Relaxed structures: HfVN2

Biaxial strain was applied to HfVN2 in the (0001) plane. Positive strain is tensile. The atoms and the rest of the lattice relaxed, so that the only stress is the imposed one.

HfVN2 (P-6m2), -1.2% biaxial strain in the (0001) plane, relaxed in PBEsol (VASP):
{"group": "P-6m2", "cell": {"a": 2.898, "c": 5.327}, "sites": [["Hf", "1c", "1/3", "2/3", 0], ["N", "2g", 0, 0, 0.2695], ["V", "1f", "2/3", "1/3", 0.5]]}

HfVN2 (P-6m2), +1.2% biaxial strain in the (0001) plane, relaxed in PBEsol (VASP):
{"group": "P-6m2", "cell": {"a": 2.968, "c": 5.261}, "sites": [["Hf", "1c", "1/3", "2/3", 0], ["N", "2g", 0, 0, 0.267], ["V", "1f", "2/3", "1/3", 0.5]]}

HfVN2 (P-6m2), +2.4% biaxial strain in the (0001) plane, relaxed in PBEsol (VASP):
{"group": "P-6m2", "cell": {"a": 3.004, "c": 5.227}, "sites": [["Hf", "1c", "1/3", "2/3", 0], ["N", "2g", 0, 0, 0.2657], ["V", "1f", "2/3", "1/3", 0.5]]}

HfVN2 (P-6m2), +2.4% biaxial strain in the (0001) plane, other dimensions held, relaxed in PBEsol (VASP):
{"group": "P-6m2", "cell": {"a": 3.004, "c": 5.295}, "sites": [["Hf", "1c", "1/3", "2/3", 0], ["N", "2g", 0, 0, 0.266], ["V", "1f", "2/3", "1/3", 0.5]]}
